Relaxed structures: VPt2

Superlattices of VPt2 and VPd2 were built with (010) interfaces. Each has n planes of Pt and then n of Pd, and n was varied. Each stands free: its atoms and lattice relaxed, so the two kinds of layer share one in-plane lattice. The two pure crystals are given unstrained, in the same structure.

VPt2 (Immm), relaxed in r2SCAN (our DFT code):
{"group": "Immm", "cell": {"a": 2.72, "b": 3.795, "c": 8.37}, "sites": [["Pt", "4i", 0, 0, 0.3396], ["V", "2a", 0, 0, 0]]}

VPt2 (Immm), relaxed in vdW-DF3-opt2 (Quantum ESPRESSO):
{"group": "Immm", "cell": {"a": 2.722, "b": 3.796, "c": 8.358}, "sites": [["Pt", "4i", 0, 0, 0.3395], ["V", "2a", 0, 0, 0]]}

VPt2 (Immm), relaxed in HSE06 (our DFT code):
{"group": "Immm", "cell": {"a": 2.697, "b": 3.784, "c": 8.364}, "sites": [["Pt", "4i", 0, 0, 0.3398], ["V", "2a", 0, 0, 0]]}

VPt2 (Immm), relaxed in HSEsol+SOC (our DFT code):
{"group": "Immm", "cell": {"a": 2.676, "b": 3.764, "c": 8.277}, "sites": [["Pt", "4i", 0, 0, 0.3394], ["V", "2a", 0, 0, 0]]}

VPdPt (Pmmm), 1 + 1 superlattice, relaxed in PBEsol (our DFT code):
{"group": "Pmmm", "cell": {"a": 2.703, "b": 3.771, "c": 8.239}, "sites": [["Pd", "2q", 0, 0, 0.34], ["Pt", "2t", 0.5, 0.5, 0.1636], ["V", "1a", 0, 0, 0], ["V", "1h", 0.5, 0.5, 0.5]]}

VPdPt (Pmmm), 1 + 1 superlattice, relaxed in vdW-DF3-opt2 (Quantum ESPRESSO):
{"group": "Pmmm", "cell": {"a": 2.721, "b": 3.786, "c": 8.299}, "sites": [["Pd", "2q", 0, 0, 0.3402], ["Pt", "2t", 0.5, 0.5, 0.1632], ["V", "1a", 0, 0, 0], ["V", "1h", 0.5, 0.5, 0.5]]}

VPdPt (Pmmm), 1 + 1 superlattice, relaxed in HSE06 (our DFT code):
{"group": "Pmmm", "cell": {"a": 2.695, "b": 3.777, "c": 8.298}, "sites": [["Pd", "2q", 0, 0, 0.3404], ["Pt", "2t", 0.5, 0.5, 0.1633], ["V", "1a", 0, 0, 0], ["V", "1h", 0.5, 0.5, 0.5]]}

VPdPt (Pmmm), 1 + 1 superlattice, relaxed in HSEsol+SOC (our DFT code):
{"group": "Pmmm", "cell": {"a": 2.672, "b": 3.752, "c": 8.216}, "sites": [["Pd", "2q", 0, 0, 0.3402], ["Pt", "2t", 0.5, 0.5, 0.1635], ["V", "1a", 0, 0, 0], ["V", "1h", 0.5, 0.5, 0.5]]}

VPdPt (Pmmm), 1 + 1 superlattice, relaxed in LDA (SIESTA):
{"group": "Pmmm", "cell": {"a": 2.686, "b": 3.739, "c": 8.188}, "sites": [["Pd", "2q", 0, 0, 0.3403], ["Pt", "2t", 0.5, 0.5, 0.1637], ["V", "1a", 0, 0, 0], ["V", "1h", 0.5, 0.5, 0.5]]}

VPdPt (Pmmn), 2 + 2 superlattice, relaxed in PBEsol (our DFT code):
{"group": "Pmmn", "origin": 2, "cell": {"a": 2.705, "b": 8.253, "c": 7.534}, "sites": [["Pd", "4e", 0.25, 0.5898, 0.3775], ["Pt", "4e", 0.25, 0.5871, 0.8723], ["V", "2a", 0.25, 0.25, 0.3721], ["V", "2a", 0.25, 0.25, 0.8783]]}

VPdPt (Pmmn), 2 + 2 superlattice, relaxed in vdW-DF3-opt2 (Quantum ESPRESSO):
{"group": "Pmmn", "origin": 2, "cell": {"a": 2.724, "b": 8.311, "c": 7.564}, "sites": [["Pd", "4e", 0.25, 0.5901, 0.3775], ["Pt", "4e", 0.25, 0.5874, 0.8724], ["V", "2a", 0.25, 0.25, 0.3718], ["V", "2a", 0.25, 0.25, 0.8785]]}

VPdPt (Pmmn), 2 + 2 superlattice, relaxed in HSEsol+SOC (our DFT code):
{"group": "Pmmn", "origin": 2, "cell": {"a": 2.673, "b": 8.234, "c": 7.5}, "sites": [["Pd", "4e", 0.25, 0.5904, 0.3778], ["Pt", "4e", 0.25, 0.587, 0.8721], ["V", "2a", 0.25, 0.25, 0.3711], ["V", "2a", 0.25, 0.25, 0.879]]}

VPdPt (Pmmn), 2 + 2 superlattice, relaxed in LDA (SIESTA):
{"group": "Pmmn", "origin": 2, "cell": {"a": 2.688, "b": 8.199, "c": 7.468}, "sites": [["Pd", "4e", 0.25, 0.59, 0.3779], ["Pt", "4e", 0.25, 0.587, 0.872], ["V", "2a", 0.25, 0.25, 0.3726], ["V", "2a", 0.25, 0.25, 0.8778]]}

VPd2 (Immm), relaxed in vdW-DF3-opt2 (Quantum ESPRESSO):
{"group": "Immm", "cell": {"a": 2.723, "b": 3.774, "c": 8.252}, "sites": [["Pd", "4i", 0, 0, 0.3379], ["V", "2a", 0, 0, 0]]}

VPd2 (Immm), relaxed in HSEsol+SOC (our DFT code):
{"group": "Immm", "cell": {"a": 2.667, "b": 3.749, "c": 8.162}, "sites": [["Pd", "4i", 0, 0, 0.3375], ["V", "2a", 0, 0, 0]]}
